Relaxed structures: NaInHfF6

Biaxial strain was applied to NaInHfF6 in the (10-10) plane. Positive strain is tensile. The atoms and the rest of the lattice relaxed, so that the only stress is the imposed one.

NaInHfF6 (P312), relaxed in HSE06 (VASP):
{"group": "P312", "cell": {"a": 5.888, "c": 5.737}, "sites": [["F", "6l", 0.3747, 0.0651, 0.8053], ["Hf", "1e", "2/3", "1/3", 0], ["In", "1d", "1/3", "2/3", 0.5], ["Na", "1a", 0, 0, 0]]}

NaInHfF6 (P312), relaxed in PBEsol (VASP):
{"group": "P312", "cell": {"a": 5.863, "c": 5.48}, "sites": [["F", "6l", 0.3734, 0.0627, 0.7965], ["Hf", "1e", "2/3", "1/3", 0], ["In", "1d", "1/3", "2/3", 0.5], ["Na", "1a", 0, 0, 0]]}

NaInHfF6 (P312), relaxed in WC (GPAW):
{"group": "P312", "cell": {"a": 5.893, "c": 5.528}, "sites": [["F", "6l", 0.3734, 0.0616, 0.7969], ["Hf", "1e", "2/3", "1/3", 0], ["In", "1d", "1/3", "2/3", 0.5], ["Na", "1a", 0, 0, 0]]}

NaInHfF6 (P312), relaxed in BLYP (SIESTA):
{"group": "P312", "cell": {"a": 5.99, "c": 5.745}, "sites": [["F", "6l", 0.3737, 0.0645, 0.8018], ["Hf", "1e", "2/3", "1/3", 0], ["In", "1d", "1/3", "2/3", 0.5], ["Na", "1a", 0, 0, 0]]}

NaInHfF6 (P312), +1% biaxial strain in the (10-10) plane, relaxed in HSE06 (VASP):
{"group": "C2", "cell": {"a": 5.947, "b": 10.107, "c": 5.797, "beta": 90.0}, "sites": [["F", "4c", 0.1223, 0.1868, 0.8072], ["F", "4c", 0.1571, 0.4689, 0.8072], ["F", "4c", 0.2228, 0.8453, 0.8067], ["Hf", "2a", 0, 0.3337, 0], ["In", "2b", 0, 0.6661, 0.5], ["Na", "2a", 0, 0.9982, 0]]}

NaInHfF6 (P312), +1% biaxial strain in the (10-10) plane, relaxed in PBEsol (VASP):
{"group": "C2", "cell": {"a": 5.922, "b": 10.053, "c": 5.534, "beta": 90.0}, "sites": [["F", "4c", 0.1247, 0.1861, 0.7988], ["F", "4c", 0.1575, 0.4702, 0.7988], ["F", "4c", 0.2214, 0.8447, 0.7974], ["Hf", "2a", 0, 0.3336, 0], ["In", "2b", 0, 0.6663, 0.5], ["Na", "2a", 0, 0.9981, 0]]}

NaInHfF6 (P312), +1% biaxial strain in the (10-10) plane, relaxed in r2SCAN (VASP):
{"group": "C2", "cell": {"a": 5.888, "b": 9.996, "c": 5.575, "beta": 90.0}, "sites": [["F", "4c", 0.1225, 0.1845, 0.8002], ["F", "4c", 0.1612, 0.4698, 0.8004], ["F", "4c", 0.2204, 0.8466, 0.7986], ["Hf", "2a", 0, 0.3336, 0], ["In", "2b", 0, 0.6665, 0.5], ["Na", "2a", 0, 0.998, 0]]}

NaInHfF6 (P312), +1% biaxial strain in the (10-10) plane, relaxed in BLYP (SIESTA):
{"group": "C2", "cell": {"a": 6.05, "b": 10.285, "c": 5.803, "beta": 90.0}, "sites": [["F", "4c", 0.1226, 0.1864, 0.8038], ["F", "4c", 0.1582, 0.4691, 0.8039], ["F", "4c", 0.2222, 0.8455, 0.8029], ["Hf", "2a", 0, 0.3336, 0], ["In", "2b", 0, 0.666, 0.5], ["Na", "2a", 0, 0.9984, 0]]}

NaInHfF6 (P312), +2% biaxial strain in the (10-10) plane, relaxed in HSE06 (VASP):
{"group": "C2", "cell": {"a": 6.006, "b": 10.014, "c": 5.854, "beta": 90.0}, "sites": [["F", "4c", 0.1223, 0.1863, 0.8093], ["F", "4c", 0.1563, 0.4704, 0.8089], ["F", "4c", 0.2256, 0.8454, 0.8082], ["Hf", "2a", 0, 0.3341, 0], ["In", "2b", 0, 0.6652, 0.5], ["Na", "2a", 0, 0.9965, 0]]}

NaInHfF6 (P312), +2% biaxial strain in the (10-10) plane, relaxed in PBEsol (VASP):
{"group": "C2", "cell": {"a": 5.98, "b": 9.955, "c": 5.589, "beta": 90.0}, "sites": [["F", "4c", 0.125, 0.1855, 0.8009], ["F", "4c", 0.1568, 0.4718, 0.8008], ["F", "4c", 0.2244, 0.8447, 0.7987], ["Hf", "2a", 0, 0.3339, 0], ["In", "2b", 0, 0.6658, 0.5], ["Na", "2a", 0, 0.9962, 0]]}

NaInHfF6 (P312), +2% biaxial strain in the (10-10) plane, relaxed in r2SCAN (VASP):
{"group": "C2", "cell": {"a": 5.946, "b": 9.889, "c": 5.63, "beta": 90.0}, "sites": [["F", "4c", 0.1231, 0.1839, 0.8023], ["F", "4c", 0.1608, 0.4716, 0.8027], ["F", "4c", 0.2236, 0.8465, 0.7995], ["Hf", "2a", 0, 0.334, 0], ["In", "2b", 0, 0.6661, 0.5], ["Na", "2a", 0, 0.9961, 0]]}

NaInHfF6 (P312), +2% biaxial strain in the (10-10) plane, relaxed in BLYP (SIESTA):
{"group": "C2", "cell": {"a": 6.11, "b": 10.189, "c": 5.86, "beta": 90.0}, "sites": [["F", "4c", 0.1227, 0.1858, 0.8059], ["F", "4c", 0.1574, 0.4706, 0.8057], ["F", "4c", 0.2252, 0.8457, 0.8041], ["Hf", "2a", 0, 0.334, 0], ["In", "2b", 0, 0.6653, 0.5], ["Na", "2a", 0, 0.9965, 0]]}

NaInHfF6 (P312), +3% biaxial strain in the (10-10) plane, relaxed in HSE06 (VASP):
{"group": "C2", "cell": {"a": 6.065, "b": 9.932, "c": 5.912, "beta": 90.0}, "sites": [["F", "4c", 0.1216, 0.1859, 0.8109], ["F", "4c", 0.1552, 0.4718, 0.8102], ["F", "4c", 0.2281, 0.8457, 0.8101], ["Hf", "2a", 0, 0.3345, 0], ["In", "2b", 0, 0.6639, 0.5], ["Na", "2a", 0, 0.9949, 0]]}

NaInHfF6 (P312), +3% biaxial strain in the (10-10) plane, relaxed in PBEsol (VASP):
{"group": "C2", "cell": {"a": 6.039, "b": 9.858, "c": 5.644, "beta": 90.0}, "sites": [["F", "4c", 0.125, 0.815, 0.1972], ["F", "4c", 0.156, 0.5266, 0.1974], ["F", "4c", 0.2274, 0.1552, 0.2], ["Hf", "2a", 0, 0.6657, 0], ["In", "2b", 0, 0.335, 0.5], ["Na", "2a", 0, 0.0058, 0]]}

NaInHfF6 (P312), +3% biaxial strain in the (10-10) plane, relaxed in r2SCAN (VASP):
{"group": "C2", "cell": {"a": 6.004, "b": 9.787, "c": 5.685, "beta": 90.0}, "sites": [["F", "4c", 0.1235, 0.1832, 0.8044], ["F", "4c", 0.1603, 0.4733, 0.8048], ["F", "4c", 0.2267, 0.8465, 0.8004], ["Hf", "2a", 0, 0.3343, 0], ["In", "2b", 0, 0.6655, 0.5], ["Na", "2a", 0, 0.9941, 0]]}

NaInHfF6 (P312), +3% biaxial strain in the (10-10) plane, relaxed in WC (GPAW):
{"group": "C2", "cell": {"a": 6.07, "b": 9.916, "c": 5.693, "beta": 90.0}, "sites": [["F", "4c", 0.1257, 0.1851, 0.8032], ["F", "4c", 0.1549, 0.4741, 0.8024], ["F", "4c", 0.2266, 0.8446, 0.801], ["Hf", "2a", 0, 0.3344, 0], ["In", "2b", 0, 0.6636, 0.5], ["Na", "2a", 0, 0.9945, 0]]}

NaInHfF6 (P312), +3% biaxial strain in the (10-10) plane, relaxed in BLYP (SIESTA):
{"group": "C2", "cell": {"a": 6.17, "b": 10.101, "c": 5.917, "beta": 90.0}, "sites": [["F", "4c", 0.1223, 0.1853, 0.8076], ["F", "4c", 0.1562, 0.4719, 0.8071], ["F", "4c", 0.2277, 0.8459, 0.8059], ["Hf", "2a", 0, 0.3343, 0], ["In", "2b", 0, 0.6647, 0.5], ["Na", "2a", 0, 0.9948, 0]]}

NaInHfF6 (P312), +3% biaxial strain in the (10-10) plane, other dimensions held, relaxed in HSE06 (VASP):
{"group": "C2", "cell": {"a": 6.065, "b": 10.199, "c": 5.912, "beta": 90.0}, "sites": [["F", "4c", 0.1204, 0.1883, 0.8114], ["F", "4c", 0.1534, 0.4687, 0.8099], ["F", "4c", 0.2269, 0.8461, 0.812], ["Hf", "2a", 0, 0.3341, 0], ["In", "2b", 0, 0.6619, 0.5], ["Na", "2a", 0, 0.9977, 0]]}

NaInHfF6 (P312), +3% biaxial strain in the (10-10) plane, other dimensions held, relaxed in PBEsol (VASP):
{"group": "C2", "cell": {"a": 6.039, "b": 10.155, "c": 5.644, "beta": 90.0}, "sites": [["F", "4c", 0.1236, 0.8123, 0.1969], ["F", "4c", 0.1535, 0.53, 0.1976], ["F", "4c", 0.2253, 0.1556, 0.1972], ["Hf", "2a", 0, 0.6661, 0], ["In", "2b", 0, 0.3357, 0.5], ["Na", "2a", 0, 0.0025, 0]]}

NaInHfF6 (P312), +3% biaxial strain in the (10-10) plane, other dimensions held, relaxed in r2SCAN (VASP):
{"group": "C2", "cell": {"a": 6.004, "b": 10.097, "c": 5.685, "beta": 90.0}, "sites": [["F", "4c", 0.1216, 0.1861, 0.8047], ["F", "4c", 0.1574, 0.4697, 0.8042], ["F", "4c", 0.2243, 0.8463, 0.8038], ["Hf", "2a", 0, 0.3339, 0], ["In", "2b", 0, 0.6644, 0.5], ["Na", "2a", 0, 0.9976, 0]]}

NaInHfF6 (P312), +3% biaxial strain in the (10-10) plane, other dimensions held, relaxed in BLYP (SIESTA):
{"group": "C2", "cell": {"a": 6.17, "b": 10.375, "c": 5.917, "beta": 90.0}, "sites": [["F", "4c", 0.1208, 0.1877, 0.8079], ["F", "4c", 0.154, 0.4689, 0.8066], ["F", "4c", 0.2259, 0.846, 0.8085], ["Hf", "2a", 0, 0.334, 0], ["In", "2b", 0, 0.6629, 0.5], ["Na", "2a", 0, 0.9979, 0]]}
